Relaxed structures: BaMgF4

In BaMgF4, one Mg atom in 4 was replaced by Cu or Zn. All runs used one cell of 24 atoms, in which the atoms and the lattice relaxed.

BaMgF4 (Cmc21), relaxed in r2SCANh:
{"group": "Cmc2_1", "cell": {"a": 4.116, "b": 14.45, "c": 5.81}, "sites": [["Ba", "4a", 0, 0.1479, 0.4978], ["F", "4a", 0, 0.0788, 0.0435], ["F", "4a", 0, 0.304, 0.7312], ["F", "4a", 0, 0.3333, 0.2702], ["F", "4a", 0, 0.4753, 0.8442], ["Mg", "4a", 0, 0.4142, 0.5346]]}

Cu substituting for Mg in BaMgF4 (Cmc21), 1 in 4, spin-polarized, relaxed in HSE06:
24
Lattice="4.2231 0.0134 5.775 -4.222 0.0185 5.7741 2.1158 -7.2821 -0.0196" pbc="T T T"
Ba 2.107 -5.232 2.906
Cu 2.129 -1.253 3.096
F -0.148 -1.058 3.155
F -2.092 -2.854 4.237
F 2.103 -2.844 4.168
F -0.015 -4.885 4.4
F 4.244 -4.88 4.388
F 2.089 -0.365 4.874
F -2.093 -0.374 4.951
Ba -0.004 -2.158 5.731
Ba 4.236 -2.13 5.744
F -2.108 -6.165 6.048
Mg -0.014 -6.029 5.961
F 2.113 -6.037 5.977
Mg 4.244 -6.012 5.951
F -0.054 -4.43 7.094
F 4.287 -4.4 7.081
F 2.113 -2.412 7.296
F -2.102 -2.311 7.303
F 4.174 -6.881 7.73
F 0.047 -6.9 7.803
Ba 2.123 -5.029 8.583
Mg 2.104 -1.217 8.861
F 0.141 -1.14 8.977

Cu substituting for Mg in BaMgF4 (Cmc21), 1 in 4, spin-polarized, relaxed in PBEsol:
24
Lattice="4.2083 0.0162 5.718 -4.2102 0.0234 5.7193 2.111 -7.1796 -0.0251" pbc="T T T"
Ba 2.099 -5.196 2.879
Cu 2.117 -1.258 3.068
F -0.152 -0.992 3.131
F 2.087 -2.836 4.137
F -2.075 -2.839 4.216
F -0.014 -4.781 4.338
F 4.23 -4.766 4.323
F 2.085 -0.375 4.834
F -2.094 -0.383 4.918
Ba -0.003 -2.104 5.678
Ba 4.221 -2.089 5.669
Mg -0.017 -5.926 5.897
F 2.106 -5.943 5.892
Mg 4.233 -5.903 5.88
F -2.102 -6.075 5.976
F -0.06 -4.341 7.043
F 4.282 -4.306 7.026
F 2.114 -2.41 7.212
F -2.102 -2.298 7.227
F 0.055 -6.793 7.737
F 4.149 -6.767 7.651
Ba 2.118 -4.965 8.489
Mg 2.097 -1.21 8.772
F 0.141 -1.115 8.876

Cu substituting for Mg in BaMgF4 (Cmc21), 1 in 4, spin-polarized, relaxed in r2SCAN:
24
Lattice="4.2383 0.0149 5.7202 -4.2394 0.0182 5.7209 2.1225 -7.1489 -0.021" pbc="T T T"
Ba 2.112 -5.155 2.884
Cu 2.128 -1.27 3.066
F -0.149 -1.044 3.094
F -2.106 -2.815 4.243
F 2.112 -2.803 4.186
F 0.001 -4.715 4.371
F 4.241 -4.706 4.356
F 2.104 -0.316 4.783
F -2.11 -0.331 4.858
Ba -0.004 -2.06 5.722
Ba 4.247 -2.046 5.715
F -2.118 -6.02 5.928
F 2.119 -5.952 5.898
Mg -0.008 -5.883 5.897
Mg 4.25 -5.862 5.885
F -0.038 -4.34 7.074
F 4.283 -4.306 7.058
F 2.122 -2.433 7.236
F -2.117 -2.372 7.263
F 4.21 -6.792 7.61
F 0.026 -6.824 7.677
Ba 2.13 -5.011 8.556
Mg 2.114 -1.229 8.772
F 0.143 -1.092 8.833

Cu substituting for Mg in BaMgF4 (Cmc21), 1 in 4, spin-polarized, relaxed in r2SCANh:
24
Lattice="4.2234 0.0135 5.7139 -4.2265 0.0177 5.716 2.1163 -7.1436 -0.0202" pbc="T T T"
Ba 2.105 -5.143 2.88
Cu 2.116 -1.265 3.061
F -0.143 -1.04 3.1
F -2.094 -2.809 4.235
F 2.098 -2.796 4.179
F 0 -4.72 4.37
F 4.228 -4.706 4.358
F 2.104 -0.313 4.776
F -2.112 -0.331 4.854
Ba -0.005 -2.055 5.724
Ba 4.232 -2.056 5.7
F -2.111 -6.014 5.929
F 2.112 -5.955 5.896
Mg -0.011 -5.882 5.894
Mg 4.237 -5.863 5.882
F 4.267 -4.31 7.049
F -0.037 -4.337 7.064
F 2.121 -2.429 7.232
F -2.117 -2.367 7.256
F 4.196 -6.79 7.604
F 0.027 -6.817 7.67
Ba 2.122 -5.004 8.546
Mg 2.109 -1.228 8.763
F 0.138 -1.108 8.815

Zn substituting for Mg in BaMgF4 (Cmc21), 1 in 4, relaxed in HSE06:
24
Lattice="4.1325 0.0107 5.8699 -4.1319 0.0109 5.8695 2.0662 -7.3692 -0.0134" pbc="T T T"
Ba 2.067 -5.153 2.873
Zn 2.074 -1.233 3.142
F -0.033 -1.149 3.224
F -2.077 -2.866 4.266
F 2.079 -2.911 4.282
F -0.006 -4.977 4.468
F 4.139 -5.023 4.462
F -2.054 -0.39 5.01
F 2.054 -0.423 5.069
Ba 0.004 -2.209 5.817
Ba 4.129 -2.176 5.842
Mg 0.001 -6.113 6.046
F -2.064 -6.205 6.149
F 2.065 -6.171 6.139
Mg 4.131 -6.118 6.066
F -0.006 -4.472 7.158
F 4.139 -4.466 7.156
F -2.059 -2.417 7.425
F 2.059 -2.379 7.453
F 0.006 -6.936 7.904
F 4.128 -6.942 7.924
Ba 2.066 -5.096 8.731
Mg 2.061 -1.209 9.018
F 0.032 -1.128 9.117

Zn substituting for Mg in BaMgF4 (Cmc21), 1 in 4, relaxed in PBEsol:
24
Lattice="4.1103 0.0131 5.8247 -4.11 0.0132 5.8245 2.0552 -7.2876 -0.0164" pbc="T T T"
Ba 2.056 -5.095 2.842
Zn 2.059 -1.233 3.115
F -0.028 -1.128 3.199
F -2.06 -2.859 4.243
F 2.061 -2.898 4.26
F -0.004 -4.894 4.419
F 4.115 -4.923 4.419
F -2.049 -0.403 4.982
F 2.049 -0.429 5.034
Ba 0.004 -2.173 5.769
Ba 4.107 -2.157 5.781
Mg 0.001 -6.033 5.996
Mg 4.11 -6.035 6.014
F -2.053 -6.126 6.095
F 2.054 -6.105 6.084
F -0.004 -4.397 7.114
F 4.114 -4.39 7.115
F -2.052 -2.415 7.361
F 2.052 -2.378 7.381
F 0.006 -6.841 7.859
F 4.105 -6.847 7.87
Ba 2.054 -5.044 8.658
Mg 2.052 -1.205 8.944
F 0.028 -1.118 9.036

Zn substituting for Mg in BaMgF4 (Cmc21), 1 in 4, relaxed in r2SCAN:
24
Lattice="4.1468 0.0083 5.8216 -4.1464 0.0083 5.8213 2.0733 -7.2444 -0.0104" pbc="T T T"
Ba 2.074 -5.114 2.885
Zn 2.08 -1.25 3.113
F -0.034 -1.124 3.158
F 2.084 -2.873 4.285
F -2.082 -2.83 4.265
F 4.153 -4.855 4.449
F -0.006 -4.818 4.454
F -2.063 -0.351 4.926
F 2.063 -0.382 4.981
Ba 0.002 -2.135 5.798
Ba 4.145 -2.11 5.818
Mg 0.001 -5.982 5.996
Mg 4.146 -5.985 6.015
F -2.071 -6.1 6.064
F 2.072 -6.07 6.053
F -0.006 -4.393 7.147
F 4.153 -4.383 7.146
F -2.068 -2.45 7.38
F 2.068 -2.407 7.398
F 0.006 -6.861 7.804
F 4.141 -6.86 7.822
Ba 2.073 -5.062 8.693
Mg 2.068 -1.223 8.935
F 0.034 -1.111 8.999

Zn substituting for Mg in BaMgF4 (Cmc21), 1 in 4, relaxed in r2SCANh:
24
Lattice="4.1367 0.0077 5.8131 -4.136 0.0076 5.8127 2.0681 -7.2325 -0.0096" pbc="T T T"
Ba 2.069 -5.106 2.881
Zn 2.077 -1.247 3.109
F -0.034 -1.129 3.151
F 2.083 -2.866 4.277
F -2.081 -2.822 4.257
F 4.143 -4.853 4.444
F -0.006 -4.809 4.451
F -2.053 -0.348 4.916
F 2.053 -0.381 4.973
Ba 0.002 -2.138 5.784
Ba 4.135 -2.102 5.814
F 2.067 -6.058 6.048
Mg 0.001 -5.974 5.988
Mg 4.135 -5.977 6.007
F -2.066 -6.095 6.056
F -0.007 -4.389 7.137
F 4.144 -4.378 7.134
F -2.06 -2.444 7.37
F 2.059 -2.402 7.389
F 0.005 -6.853 7.791
F 4.132 -6.85 7.81
Ba 2.068 -5.055 8.68
Mg 2.062 -1.221 8.923
F 0.033 -1.103 8.992
